Relaxed structures: CdHgSe2

Biaxial strain was applied to CdHgSe2 in the (001) plane. Positive strain is tensile. The atoms and the rest of the lattice relaxed, so that the only stress is the imposed one.

CdHgSe2 (P-4m2), relaxed in WC (SIESTA):
{"group": "P-4m2", "cell": {"a": 4.366, "c": 6.142}, "sites": [["Cd", "1c", 0.5, 0.5, 0.5], ["Hg", "1a", 0, 0, 0], ["Se", "2g", 0, 0.5, 0.2533]]}

CdHgSe2 (P-4m2), -1% biaxial strain in the (001) plane, relaxed in PBEsol (VASP):
{"group": "P-4m2", "cell": {"a": 4.289, "c": 6.193}, "sites": [["Cd", "1c", 0.5, 0.5, 0.5], ["Hg", "1a", 0, 0, 0], ["Se", "2g", 0, 0.5, 0.2528]]}

CdHgSe2 (P-4m2), -1% biaxial strain in the (001) plane, relaxed in WC (SIESTA):
{"group": "P-4m2", "cell": {"a": 4.323, "c": 6.238}, "sites": [["Cd", "1c", 0.5, 0.5, 0.5], ["Hg", "1a", 0, 0, 0], ["Se", "2g", 0, 0.5, 0.2533]]}

CdHgSe2 (P-4m2), -0.5% biaxial strain in the (001) plane, relaxed in PBEsol (VASP):
{"group": "P-4m2", "cell": {"a": 4.311, "c": 6.148}, "sites": [["Cd", "1c", 0.5, 0.5, 0.5], ["Hg", "1a", 0, 0, 0], ["Se", "2g", 0, 0.5, 0.2528]]}

CdHgSe2 (P-4m2), -0.5% biaxial strain in the (001) plane, relaxed in WC (SIESTA):
{"group": "P-4m2", "cell": {"a": 4.345, "c": 6.191}, "sites": [["Cd", "1c", 0.5, 0.5, 0.5], ["Hg", "1a", 0, 0, 0], ["Se", "2g", 0, 0.5, 0.2533]]}

CdHgSe2 (P-4m2), +0.5% biaxial strain in the (001) plane, relaxed in PBEsol (VASP):
{"group": "P-4m2", "cell": {"a": 4.354, "c": 6.054}, "sites": [["Cd", "1c", 0.5, 0.5, 0.5], ["Hg", "1a", 0, 0, 0], ["Se", "2g", 0, 0.5, 0.2528]]}

CdHgSe2 (P-4m2), +0.5% biaxial strain in the (001) plane, relaxed in WC (SIESTA):
{"group": "P-4m2", "cell": {"a": 4.388, "c": 6.092}, "sites": [["Cd", "1c", 0.5, 0.5, 0.5], ["Hg", "1a", 0, 0, 0], ["Se", "2g", 0, 0.5, 0.2533]]}

CdHgSe2 (P-4m2), +1% biaxial strain in the (001) plane, relaxed in PBEsol (VASP):
{"group": "P-4m2", "cell": {"a": 4.376, "c": 6.007}, "sites": [["Cd", "1c", 0.5, 0.5, 0.5], ["Hg", "1a", 0, 0, 0], ["Se", "2g", 0, 0.5, 0.2528]]}

CdHgSe2 (P-4m2), +1% biaxial strain in the (001) plane, relaxed in r2SCAN (VASP):
{"group": "P-4m2", "cell": {"a": 4.411, "c": 6.051}, "sites": [["Cd", "1c", 0.5, 0.5, 0.5], ["Hg", "1a", 0, 0, 0], ["Se", "2g", 0, 0.5, 0.2532]]}

CdHgSe2 (P-4m2), +1% biaxial strain in the (001) plane, relaxed in WC (SIESTA):
{"group": "P-4m2", "cell": {"a": 4.41, "c": 6.043}, "sites": [["Cd", "1c", 0.5, 0.5, 0.5], ["Hg", "1a", 0, 0, 0], ["Se", "2g", 0, 0.5, 0.2532]]}

CdHgSe2 (P-4m2), +1% biaxial strain in the (001) plane, other dimensions held, relaxed in PBEsol (VASP):
{"group": "P-4m2", "cell": {"a": 4.376, "c": 6.103}, "sites": [["Cd", "1c", 0.5, 0.5, 0.5], ["Hg", "1a", 0, 0, 0], ["Se", "2g", 0, 0.5, 0.2528]]}

CdHgSe2 (P-4m2), +1% biaxial strain in the (001) plane, other dimensions held, relaxed in WC (SIESTA):
{"group": "P-4m2", "cell": {"a": 4.41, "c": 6.142}, "sites": [["Cd", "1c", 0.5, 0.5, 0.5], ["Hg", "1a", 0, 0, 0], ["Se", "2g", 0, 0.5, 0.253]]}
